Relaxed structures: FeSi

In FeSi, one Fe atom in 16 was replaced by Ni or Cu. All runs used one cell of 32 atoms, in which the atoms and the lattice relaxed.

Ni substituting for Fe in FeSi (P213), 1 in 16, spin-polarized, relaxed in PBEsol:
{"group": "R3", "cell": {"a": 12.452, "c": 7.647}, "sites": [["Fe", "9b", 0.0458, 0.7043, 0.7039], ["Fe", "9b", 0.046, 0.2032, 0.7006], ["Fe", "9b", 0.1286, 0.0079, 0.3712], ["Fe", "9b", 0.159, 0.4551, 0.7056], ["Fe", "9b", 0.1664, 0.3336, 0.2198], ["Ni", "3a", 0, 0, 0.8929], ["Si", "3a", 0, 0, 0.5919], ["Si", "9b", 0.0012, 0.4996, 0.5902], ["Si", "9b", 0.0214, 0.3854, 0.1362], ["Si", "9b", 0.0221, 0.8847, 0.1398], ["Si", "9b", 0.03, 0.8106, 0.4695], ["Si", "9b", 0.1888, 0.7208, 0.4683]]}

Cu substituting for Fe in FeSi (P213), 1 in 16, relaxed in PBEsol:
{"group": "R3", "cell": {"a": 12.455, "c": 7.671}, "sites": [["Cu", "3a", 0, 0, 0.1007], ["Fe", "9b", 0.0006, 0.4995, 0.1142], ["Fe", "9b", 0.0082, 0.1294, 0.6291], ["Fe", "9b", 0.0086, 0.6294, 0.63], ["Fe", "9b", 0.0368, 0.2102, 0.9603], ["Fe", "9b", 0.1772, 0.4645, 0.9682], ["Si", "3a", 0, 0, 0.4086], ["Si", "9b", 0.0512, 0.3535, 0.1968], ["Si", "9b", 0.0556, 0.8548, 0.201], ["Si", "9b", 0.1391, 0.1173, 0.8561], ["Si", "9b", 0.1442, 0.6965, 0.1969], ["Si", "9b", 0.1661, 0.3355, 0.7443]]}
